Au12Sn3Sb (Pmm2)

This crystal was modelled from Ag12Sn3Sb (Pmm2; itself made from Ag3Sn by substitution) by replacing Ag by Au.

How was it computed?
The geometry is from PBEsol (VASP, 500 eV cutoff) under symmetry constraints. Values from the machine-learned potential MACE-MPA-0 and r2SCAN (VASP) follow a separate relaxation.

Computing times, on virtual CPUs of a shared Intel Xeon server
Method | k-points | One run
PBEsol (VASP) | 7×5×3 | 3.9 min on 2 CPUs
r2SCAN (VASP) | 7×5×3 | 2.6 min on 12 CPUs
MACE-MPA-0 | n/a | under 1 s on 1 CPU
One run is the wall time to compute the 16-atom cell from scratch, at fixed geometry with those k-points, plus any analysis of its bands, orbitals and charges, which differs between methods.

A machine-learned potential finds that this structure, once disturbed, distorts and gains at least 14 meV per atom. The density of states is a broadened average over interpolated bands, and can be 20% or more from the value at the Fermi level itself.

Where are the atoms?
data_Au12Sn3Sb
_symmetry_space_group_name_H-M 'Pmm2'
_symmetry_Int_Tables_number 25
_cell_length_a 4.956
_cell_length_b 5.945
_cell_length_c 10.078
_cell_angle_alpha 90
_cell_angle_beta 90
_cell_angle_gamma 90
loop_
_atom_site_label
_atom_site_fract_x
_atom_site_fract_y
_atom_site_fract_z
Au1 0.5 0 0.3325
Au2 0 0.5 0.1673
Au3 0 0.2533 0.4182
Au4 0.5 0.2475 0.0805
Au5 0.5 0 0.8334
Au6 0 0.5 0.6667
Au7 0 0.2531 0.9213
Au8 0.5 0.248 0.5796
Sn1 0 0 0.1686
Sn2 0.5 0.5 0.3315
Sn3 0.5 0.5 0.8312
Sb1 0 0 0.6694

What is known of its stability?
At 0 K, MACE-MPA-0 finds a vibration that is very soft or unstable.

What does the calculation predict?
Formation energy (eV/atom): PBEsol gives −0.052, MACE-MPA-0 gives −0.033, r2SCAN gives 0.011
Volume per atom (Å³): PBEsol gives 18.56, MACE-MPA-0 gives 19.78, r2SCAN gives 19.37
Density of states within 0.4 eV of E_F (states/eV per atom): PBEsol gives 0.28, r2SCAN gives 0.26

It has no band gap in PBEsol.